Crystal record: Mo6SbAs (Pm-3)

Mo6SbAs was derived from Cr3As (Pm-3n) by replacing Cr by Mo, then replacing 50% of the As by Sb in an ordered pattern.

We optimised the atoms and lattice with plane-wave r2SCAN in VASP, keeping the symmetry. For comparison we relaxed it with the hybrid HSE06 (VASP) and PBEsol (GPAW).

Computing times, on virtual CPUs of a shared AMD EPYC server
Method | k-points | One run
r2SCAN (VASP) | 7×7×7 | not given
PBEsol (GPAW) | 7×7×7 | 2.4 min on 2 CPUs
rSCAN (VASP) | 7×7×7 | not given
HSE12s (VASP) | 6×6×6 | not given
HSE06 (VASP) | 6×6×6 | not given
RPA@r2SCAN (VASP) | n/a | not given
PBEsol+DMFT (w2dynamics) | 10×10×10 | not given
One run is the wall time to compute the 8-atom cell from scratch, at fixed geometry with those k-points, plus any analysis of its bands, orbitals and charges, which differs between methods. HSE06 (VASP) takes its exact exchange from every second k-point along each axis. The RPA's time for a cell covers about twenty starts of its program, on the primitive cell and several k-meshes, which count as one run. DMFT's k-points and times are for primitive cells, which can have fewer atoms, and one run covers its bands and all the iterations of its loop.

HSE06 tends to make a metal's bands too wide and its moments too large, so a GGA is often nearer to measurement. The density of states is a broadened average over interpolated bands, and can be 20% or more from the value at the Fermi level itself.

The crystal is cubic (Pm-3). Its primitive cell in extended XYZ format, in Å:
8
Lattice="5.0208 0 0 0 5.0208 0 0 0 5.0208" pbc="T T T"
Mo 1.279 0 2.51
Mo 3.742 0 2.51
Mo 2.51 3.742 0
Mo 2.51 1.279 0
Mo 0 2.51 3.742
Mo 0 2.51 1.279
Sb 0 0 0
As 2.51 2.51 2.51

Property | r2SCAN | HSE06 | PBEsol
Formation energy (eV/atom) | 0.071 | 0.035 | 0.015
Volume per atom (Å³) | 15.82 | 15.49 | 15.49
Bulk modulus (GPa) | 240 | n/a | 242
Density of states within 0.4 eV of E_F (states/eV per atom) | 0.65 | 0.42 | 0.69
Shear modulus (GPa) | 99 | n/a | 100
Debye temperature from elasticity (K) | 416 | n/a | 415

It has no band gap in r2SCAN, and the states at the Fermi level are mainly Mo d. It has none in HSE12s or HSE06 either. The machine-learned potential SevenNet-0 disagrees on the shear modulus, giving 66 GPa. Dynamical mean-field theory (PBEsol+DMFT in w2dynamics; U = 3.2 eV and J = 0.53 eV on Mo d; a static U of 2 eV on As p and 2 eV on Sb p) describes the paramagnet at 600 K. Such results depend on U and J, and some true Mott insulators stay metals. The paramagnet is a Fermi liquid. It has a mass enhancement of 1.1 and no large unscreened d moment.

At 0 K, PBEsol finds no imaginary vibration at the zone centre. In r2SCAN it is unstable against its elements. The RPA's numerical error is about 5 meV per atom in a crystal with a clear gap and 15 in one without, or at times three times that, so it doesn't resolve smaller differences. In RPA@r2SCAN (VASP), at the r2SCAN geometry, this crystal's formation energy from the elements is 0.014 eV/atom, and its energy of mixing from Mo3As and Mo3Sb in the Pm-3n structure is 16.5 meV/atom.